MnCoHfSi2 (I-4m2)

This crystal was built from MnCoZrSi2 (I-4m2) by replacing Zr by Hf.

How was it computed?
The geometry is from PBEsol (VASP, 500 eV cutoff) under symmetry constraints. Single-point runs followed with the hybrid HSE06 (our DFT code). Values from the machine-learned potential MACE-MPA-0 and r2SCAN (our DFT code) follow a separate relaxation.

Computing times, on virtual CPUs of a shared AMD EPYC server
Method | k-points | One run
PBEsol (VASP) | 11×11×11 | not given
r2SCAN (our DFT code) | 11×11×11 | 41 s on 1 CPU
HSE06 (our DFT code) | 9×9×9 | 60 s on 6 CPUs
HSE12s (our DFT code) | 9×9×9 | 67 s on 6 CPUs
RPA@PBEsol (VASP) | n/a | not given
MACE-MPA-0 | n/a | under 1 s on 1 CPU
PBEsol+DMFT (w2dynamics) | 12×12×12 | not given
One run is the wall time to compute the 5-atom cell from scratch, at fixed geometry with those k-points, plus any analysis of its bands, orbitals and charges, which differs between methods. The RPA's time for a cell covers about twenty starts of its program, on the primitive cell and several k-meshes, which count as one run. DMFT's k-points and times are for primitive cells, which can have fewer atoms, and one run covers its bands and all the iterations of its loop.

The properties listed below are for a state with no moment on Co or Mn. The formation energy's elemental references include antiferromagnetic fcc Mn. HSE06 tends to make a metal's bands too wide and its moments too large, so a GGA is often nearer to measurement. The density of states is a broadened average over interpolated bands, and can be 20% or more from the value at the Fermi level itself.

Where are the atoms?
The crystal is tetragonal (I-4m2). Its primitive cell in POSCAR format:
MnCoHfSi2
1.0
-3.8035 0 0
0 3.8035 0
1.9017 -1.9017 -4.6198
Si Mn Co Hf
2 1 1 1
Direct
0.6263 0.6263 0.2527
0.3737 0.3737 0.7473
0.25 0.75 0.5
0.75 0.25 0.5
0 0 0

What does the calculation predict?
Property | Method and value
Formation energy (eV/atom) | PBEsol gives −0.679, MACE-MPA-0 gives −0.638, r2SCAN gives −0.505
Volume per atom (Å³) | PBEsol gives 13.37, MACE-MPA-0 gives 13.94, r2SCAN gives 13.51
Bulk modulus (GPa) | MACE-MPA-0 gives 164, r2SCAN gives 199
Density of states at E_F (states/eV per atom) | PBEsol gives 0.74, HSE06 gives 0.35, r2SCAN gives 0.58
Shear modulus (GPa) | MACE-MPA-0 gives 83, r2SCAN gives 92
Debye temperature from elasticity (K) | MACE-MPA-0 gives 436, r2SCAN gives 459

It has no band gap in PBEsol, and the states at the Fermi level are mainly Mn d and Co d. It has none in HSE06 or HSE12s either. Dynamical mean-field theory (PBEsol+DMFT in w2dynamics; U = 7.3 eV and J = 0.88 eV on Co d; U = 6 eV and J = 0.76 eV on Mn d) describes the paramagnet at 600 K. Such results depend on U and J. The paramagnet is a Fermi liquid. It has a mass enhancement of 1.4 and no large unscreened d moment.

What is known of its stability?
At 0 K, PBEsol in our DFT code finds no imaginary vibration at the zone centre. The RPA's numerical error is about 5 meV per atom in a crystal with a clear gap and 15 in one without (40 in a magnetic metal), or at times three times that, so it doesn't resolve smaller differences. Its formation energies count from magnetic elements whose own energies can be 0.1 to 0.2 eV per atom off. In RPA@PBEsol (VASP), at the PBEsol geometry and so with some strain energy, this crystal's formation energy from the elements is −0.486 eV/atom.